Relaxed structures: Re3Si4

Hydrostatic pressure was applied to Re3Si4. The atoms and the lattice relaxed at each pressure.

Re3Si4 (I4/mmm), relaxed in SG4 (VASP):
{"group": "I4/mmm", "cell": {"a": 3.053, "c": 19.501}, "sites": [["Re", "2a", 0, 0, 0], ["Re", "4e", 0, 0, 0.1521], ["Si", "4e", 0, 0, 0.2856], ["Si", "4e", 0, 0, 0.4274]]}

Re3Si4 (I4/mmm), relaxed in HISS+SOC (our DFT code):
{"group": "I4/mmm", "cell": {"a": 3.034, "c": 19.364}, "sites": [["Re", "2a", 0, 0, 0], ["Re", "4e", 0, 0, 0.1528], ["Si", "4e", 0, 0, 0.2859], ["Si", "4e", 0, 0, 0.4274]]}

Re3Si4 (I4/mmm), at 4 GPa, relaxed in r2SCAN (our DFT code):
{"group": "I4/mmm", "cell": {"a": 3.042, "c": 19.384}, "sites": [["Re", "2a", 0, 0, 0], ["Re", "4e", 0, 0, 0.1523], ["Si", "4e", 0, 0, 0.2857], ["Si", "4e", 0, 0, 0.4273]]}

Re3Si4 (I4/mmm), at 4 GPa, relaxed in PBEsol (our DFT code):
{"group": "I4/mmm", "cell": {"a": 3.037, "c": 19.401}, "sites": [["Re", "2a", 0, 0, 0], ["Re", "4e", 0, 0, 0.152], ["Si", "4e", 0, 0, 0.2856], ["Si", "4e", 0, 0, 0.4273]]}

Re3Si4 (I4/mmm), at 4 GPa, relaxed in SG4 (VASP):
{"group": "I4/mmm", "cell": {"a": 3.039, "c": 19.412}, "sites": [["Re", "2a", 0, 0, 0], ["Re", "4e", 0, 0, 0.1519], ["Si", "4e", 0, 0, 0.2855], ["Si", "4e", 0, 0, 0.4273]]}

Re3Si4 (I4/mmm), at 4 GPa, relaxed in HISS+SOC (our DFT code):
{"group": "I4/mmm", "cell": {"a": 3.021, "c": 19.281}, "sites": [["Re", "2a", 0, 0, 0], ["Re", "4e", 0, 0, 0.1527], ["Si", "4e", 0, 0, 0.2858], ["Si", "4e", 0, 0, 0.4274]]}

Re3Si4 (I4/mmm), at 8 GPa, relaxed in r2SCAN (our DFT code):
{"group": "I4/mmm", "cell": {"a": 3.028, "c": 19.302}, "sites": [["Re", "2a", 0, 0, 0], ["Re", "4e", 0, 0, 0.1522], ["Si", "4e", 0, 0, 0.2855], ["Si", "4e", 0, 0, 0.4272]]}

Re3Si4 (I4/mmm), at 8 GPa, relaxed in PBEsol (our DFT code):
{"group": "I4/mmm", "cell": {"a": 3.023, "c": 19.315}, "sites": [["Re", "2a", 0, 0, 0], ["Re", "4e", 0, 0, 0.1519], ["Si", "4e", 0, 0, 0.2855], ["Si", "4e", 0, 0, 0.4273]]}

Re3Si4 (I4/mmm), at 8 GPa, relaxed in SG4 (VASP):
{"group": "I4/mmm", "cell": {"a": 3.026, "c": 19.33}, "sites": [["Re", "2a", 0, 0, 0], ["Re", "4e", 0, 0, 0.1519], ["Si", "4e", 0, 0, 0.2853], ["Si", "4e", 0, 0, 0.4272]]}

Re3Si4 (I4/mmm), at 8 GPa, relaxed in HISS+SOC (our DFT code):
{"group": "I4/mmm", "cell": {"a": 3.008, "c": 19.203}, "sites": [["Re", "2a", 0, 0, 0], ["Re", "4e", 0, 0, 0.1526], ["Si", "4e", 0, 0, 0.2857], ["Si", "4e", 0, 0, 0.4273]]}

Re3Si4 (I4/mmm), at 16 GPa, relaxed in r2SCAN (our DFT code):
{"group": "I4/mmm", "cell": {"a": 3.003, "c": 19.152}, "sites": [["Re", "2a", 0, 0, 0], ["Re", "4e", 0, 0, 0.152], ["Si", "4e", 0, 0, 0.2853], ["Si", "4e", 0, 0, 0.4271]]}

Re3Si4 (I4/mmm), at 16 GPa, relaxed in PBEsol (our DFT code):
{"group": "I4/mmm", "cell": {"a": 2.998, "c": 19.159}, "sites": [["Re", "2a", 0, 0, 0], ["Re", "4e", 0, 0, 0.1517], ["Si", "4e", 0, 0, 0.2853], ["Si", "4e", 0, 0, 0.4272]]}

Re3Si4 (I4/mmm), at 16 GPa, relaxed in SG4 (VASP):
{"group": "I4/mmm", "cell": {"a": 3.001, "c": 19.18}, "sites": [["Re", "2a", 0, 0, 0], ["Re", "4e", 0, 0, 0.1517], ["Si", "4e", 0, 0, 0.2851], ["Si", "4e", 0, 0, 0.4272]]}

Re3Si4 (I4/mmm), at 16 GPa, relaxed in HSE06 (our DFT code):
{"group": "I4/mmm", "cell": {"a": 2.995, "c": 19.151}, "sites": [["Re", "2a", 0, 0, 0], ["Re", "4e", 0, 0, 0.1522], ["Si", "4e", 0, 0, 0.2856], ["Si", "4e", 0, 0, 0.4271]]}

Re3Si4 (I4/mmm), at 16 GPa, relaxed in HISS+SOC (our DFT code):
{"group": "I4/mmm", "cell": {"a": 2.985, "c": 19.06}, "sites": [["Re", "2a", 0, 0, 0], ["Re", "4e", 0, 0, 0.1524], ["Si", "4e", 0, 0, 0.2855], ["Si", "4e", 0, 0, 0.4273]]}
